Crystal record: Hf3ZrSe8 (I-42m)

Hf3ZrSe8 was derived from Hf3ZrO8 (I-42m; itself made from HfO2 by substitution) by replacing O by Se.

PBEsol: plane-wave DFT (GPAW), gave the structure
HSE06@PBE: hybrid DFT (GPAW), at the PBEsol geometry
SevenNet-l3i5: machine-learned potential, relaxed for itself
LAK: meta-GGA DFT (VASP), at the PBEsol geometry

Computing times, on virtual CPUs of a shared server
Method | k-points | One run
PBEsol (GPAW) | 5×5×5 | 3.8 min on 6 CPUs
LAK (VASP) | 5×5×5 | not given
HSE06@PBE (GPAW) | 3×3×3 | 4.7 min on 6 CPUs
SevenNet-l3i5 | n/a | 1.3 s on 1 CPU
One run is the wall time to compute the 12-atom cell from scratch, at fixed geometry with those k-points, plus any analysis of its bands, orbitals and charges, which differs between methods.

A machine-learned potential finds that this structure, once disturbed, distorts and gains at least 206 meV per atom.

The crystal is tetragonal (I-42m). Its primitive cell in fractional coordinates:
a, b, c = 8.073, 8.073, 8.073 Å; α, β, γ = 132.84°, 132.84°, 68.9°
Se 0.8422 0.8422 0.4787
Se 0.928 0.3737 0
Se 0.6365 0.1578 0
Se 0.6263 0.6263 0.5543
Se 0.3635 0.3635 0.5213
Se 0.3737 0.928 0
Se 0.1578 0.6365 0
Se 0.072 0.072 0.4457
Zr 0 0 0
Hf 0.25 0.75 0.5
Hf 0.5 0.5 0
Hf 0.75 0.25 0.5

Hf has 8 Se at 2.58 to 3.23 Å; Zr has 8 Se at 2.75 to 2.86 Å.

Property | Method and value
Band gap (eV) | PBEsol gives 0.56, HSE06@PBE gives 1.54, LAK gives 1.10
Formation energy (eV/atom) | PBEsol gives −1.057, SevenNet-l3i5 gives −1.068
Volume per atom (Å³) | PBEsol gives 23.14, SevenNet-l3i5 gives 24.01
Harmonic-mean electron mass (m_e) | PBEsol gives 0.161
Harmonic-mean hole mass (m_e) | PBEsol gives 0.27

In PBEsol the gap is indirect; the valence edge is mainly Se p; the conduction edge is mainly Hf d and Zr d.

At 0 K, SevenNet-l3i5 finds a vibration that is very soft or unstable.